Tetragonal Ni2InAl from first principles

Ni2InAl was built from Ni2GaAl (P4/mmm; itself made from NiAl by substitution) by replacing Ga by In.

How was it computed?
VASP relaxed the cell in PBE, with PBE PAW potentials (Al, Ni, In_d), a 450 eV cutoff, Gaussian smearing of 0.1 eV. A copy was also relaxed with the machine-learned potential MACE-MPA-0.

Computing times, on virtual CPUs of a shared server
Method | k-points | One run
PBE (VASP) | 10×10×14 | 71 s on 1 CPU
r2SCAN (VASP) | 10×10×14 | 6.1 min on 2 CPUs
MACE-MPA-0 | n/a | under 1 s on 1 CPU
One run is the wall time to compute the 4-atom cell from scratch, at fixed geometry with those k-points, plus any analysis of its bands, orbitals and charges, which differs between methods.

The density of states is a broadened average over interpolated bands, and can be 20% or more from the value at the Fermi level itself. The properties listed below are for a state with no moment on Ni. The Fermi velocity is from interpolated bands, which at times puts it 10 to 20% too low.

Where are the atoms?
The crystal is tetragonal (P4/mmm). Its primitive cell in JSON:
{"lattice_angstrom": [[0.0, -3.0242, 3.0242], [0.0, 3.0242, 3.0242], [-3.0593, 0.0, 0.0]], "species": ["Al", "Ni", "Ni", "In"], "fractional": [[0.0, 0.0, 0.5], [0.0, 0.5, 0.0], [0.5, 0.0, 0.0], [0.5, 0.5, 0.5]]}

What does the calculation predict?
Formation energy (eV/atom): PBE gives −0.297, MACE-MPA-0 gives −0.289
Volume per atom (Å³): PBE gives 13.99, MACE-MPA-0 gives 13.90
Bulk modulus (GPa): MACE-MPA-0 gives 145
Density of states at E_F (states/eV per atom): PBE gives 0.45
Highest phonon at Γ (cm⁻¹): PBE gives 257, MACE-MPA-0 gives 260
Mean Fermi velocity (10⁵ m/s): PBE gives 7.0

It has no band gap in PBE, and the states at the Fermi level are mainly Ni d.

What is known of its stability?
At 0 K, PBE finds no imaginary vibration at the zone centre.